Computed properties of SnSi3C2Ge2 (R3m)

The starting structure is that of SiC (F-43m), with 1/4 of the Si replaced by Sn and 1/2 of the C replaced by Ge in one ordered arrangement.

rev-vdW-DF2: plane-wave DFT (VASP), gave the structure

Computing times, on virtual CPUs of a shared server
Method | k-points | One run
rev-vdW-DF2 (VASP) | 13×13×13 | 2.1 min on 8 CPUs
r2SCAN+rVV10 (VASP) | 13×13×13 | 8.9 min on 4 CPUs
One run is the wall time to compute the 8-atom cell from scratch, at fixed geometry with those k-points, plus any analysis of its bands, orbitals and charges, which differs between methods.

A machine-learned potential finds that this structure, once disturbed, distorts and gains at least 75 meV per atom. The density of states is a broadened average over interpolated bands, and can be 20% or more from the value at the Fermi level itself. The formation energy's elemental references include diamond-cubic C.

data_SnSi3C2Ge2
_symmetry_space_group_name_H-M 'R3m'
_symmetry_Int_Tables_number 160
_cell_length_a 3.165
_cell_length_b 3.165
_cell_length_c 44.709
_cell_angle_alpha 90
_cell_angle_beta 90
_cell_angle_gamma 120
loop_
_atom_site_label
_atom_site_fract_x
_atom_site_fract_y
_atom_site_fract_z
C1 0 0 0.506
C2 0 0 0.2283
Si1 0 0 0.0703
Si2 0 0 0.8271
Si3 0 0 0.5501
Ge1 0 0 0.0159
Ge2 0 0 0.7722
Sn1 0 0 0.2802

Property | rev-vdW-DF2
Formation energy (eV/atom) | 0.179
Volume per atom (Å³) | 16.16
Density of states at E_F (states/eV per atom) | 0.24

It has no band gap in rev-vdW-DF2, and the states at the Fermi level are mainly Ge p and Si p.

In rev-vdW-DF2 it is unstable against its elements.